Relaxed structures: UNi2Sn

In UNi2Sn, every U atom was replaced by Nb, Lu or Hf. Each began in the structure of UNi2Sn, and the atoms and the lattice relaxed within its symmetry.

UNi2Sn (Fm-3m), relaxed in r2SCAN (our DFT code):
{"group": "Fm-3m", "cell": {"a": 6.422}, "sites": [["Ni", "8c", 0.25, 0.25, 0.25], ["Sn", "4a", 0, 0, 0], ["U", "4b", 0, 0, 0.5]]}

UNi2Sn (Fm-3m), relaxed in N12 (VASP):
{"group": "Fm-3m", "cell": {"a": 6.411}, "sites": [["Ni", "8c", 0.25, 0.25, 0.25], ["Sn", "4a", 0, 0, 0], ["U", "4b", 0, 0, 0.5]]}

UNi2Sn (Fm-3m), relaxed in LDA (our DFT code):
{"group": "Fm-3m", "cell": {"a": 6.326}, "sites": [["Ni", "8c", 0.25, 0.25, 0.25], ["Sn", "4a", 0, 0, 0], ["U", "4b", 0, 0, 0.5]]}

UNi2Sn (Fm-3m), relaxed in rSCAN (VASP):
{"group": "Fm-3m", "cell": {"a": 6.42}, "sites": [["Ni", "8c", 0.25, 0.25, 0.25], ["Sn", "4a", 0, 0, 0], ["U", "4b", 0, 0, 0.5]]}

UNi2Sn (Fm-3m), relaxed in HSE06 (our DFT code):
{"group": "Fm-3m", "cell": {"a": 6.45}, "sites": [["Ni", "8c", 0.25, 0.25, 0.25], ["Sn", "4a", 0, 0, 0], ["U", "4b", 0, 0, 0.5]]}

NbNi2Sn (Fm-3m), relaxed in N12 (VASP):
{"group": "Fm-3m", "cell": {"a": 6.123}, "sites": [["Nb", "4b", 0, 0, 0.5], ["Ni", "8c", 0.25, 0.25, 0.25], ["Sn", "4a", 0, 0, 0]]}

NbNi2Sn (Fm-3m), relaxed in LDA (our DFT code):
{"group": "Fm-3m", "cell": {"a": 6.065}, "sites": [["Nb", "4b", 0, 0, 0.5], ["Ni", "8c", 0.25, 0.25, 0.25], ["Sn", "4a", 0, 0, 0]]}

NbNi2Sn (Fm-3m), relaxed in rSCAN (VASP):
{"group": "Fm-3m", "cell": {"a": 6.156}, "sites": [["Nb", "4b", 0, 0, 0.5], ["Ni", "8c", 0.25, 0.25, 0.25], ["Sn", "4a", 0, 0, 0]]}

LuNi2Sn (Fm-3m), relaxed in r2SCAN (our DFT code):
{"group": "Fm-3m", "cell": {"a": 6.342}, "sites": [["Lu", "4b", 0, 0, 0.5], ["Ni", "8c", 0.25, 0.25, 0.25], ["Sn", "4a", 0, 0, 0]]}

LuNi2Sn (Fm-3m), relaxed in N12 (VASP):
{"group": "Fm-3m", "cell": {"a": 6.339}, "sites": [["Lu", "4b", 0, 0, 0.5], ["Ni", "8c", 0.25, 0.25, 0.25], ["Sn", "4a", 0, 0, 0]]}

LuNi2Sn (Fm-3m), relaxed in rSCAN (VASP):
{"group": "Fm-3m", "cell": {"a": 6.348}, "sites": [["Lu", "4b", 0, 0, 0.5], ["Ni", "8c", 0.25, 0.25, 0.25], ["Sn", "4a", 0, 0, 0]]}

HfNi2Sn (Fm-3m), relaxed in N12 (VASP):
{"group": "Fm-3m", "cell": {"a": 6.194}, "sites": [["Hf", "4b", 0, 0, 0.5], ["Ni", "8c", 0.25, 0.25, 0.25], ["Sn", "4a", 0, 0, 0]]}

HfNi2Sn (Fm-3m), relaxed in LDA (our DFT code):
{"group": "Fm-3m", "cell": {"a": 6.137}, "sites": [["Hf", "4b", 0, 0, 0.5], ["Ni", "8c", 0.25, 0.25, 0.25], ["Sn", "4a", 0, 0, 0]]}

HfNi2Sn (Fm-3m), relaxed in rSCAN (VASP):
{"group": "Fm-3m", "cell": {"a": 6.217}, "sites": [["Hf", "4b", 0, 0, 0.5], ["Ni", "8c", 0.25, 0.25, 0.25], ["Sn", "4a", 0, 0, 0]]}

LuNi2Sn (Fm-3m), held on the lattice of UNi2Sn, spin-polarized, relaxed in r2SCAN (our DFT code):
{"group": "Fm-3m", "cell": {"a": 6.422}, "sites": [["Lu", "4b", 0, 0, 0.5], ["Ni", "8c", 0.25, 0.25, 0.25], ["Sn", "4a", 0, 0, 0]]}

LuNi2Sn (Fm-3m), held on the lattice of UNi2Sn, spin-polarized, relaxed in PBEsol (our DFT code):
{"group": "Fm-3m", "cell": {"a": 6.379}, "sites": [["Lu", "4b", 0, 0, 0.5], ["Ni", "8c", 0.25, 0.25, 0.25], ["Sn", "4a", 0, 0, 0]]}

LuNi2Sn (Fm-3m), held on the lattice of UNi2Sn, spin-polarized, relaxed in N12 (VASP):
{"group": "Fm-3m", "cell": {"a": 6.411}, "sites": [["Lu", "4b", 0, 0, 0.5], ["Ni", "8c", 0.25, 0.25, 0.25], ["Sn", "4a", 0, 0, 0]]}

LuNi2Sn (Fm-3m), held on the lattice of UNi2Sn, spin-polarized, relaxed in LDA (our DFT code):
{"group": "Fm-3m", "cell": {"a": 6.326}, "sites": [["Lu", "4b", 0, 0, 0.5], ["Ni", "8c", 0.25, 0.25, 0.25], ["Sn", "4a", 0, 0, 0]]}

LuNi2Sn (Fm-3m), held on the lattice of UNi2Sn, spin-polarized, relaxed in rSCAN (VASP):
{"group": "Fm-3m", "cell": {"a": 6.42}, "sites": [["Lu", "4b", 0, 0, 0.5], ["Ni", "8c", 0.25, 0.25, 0.25], ["Sn", "4a", 0, 0, 0]]}
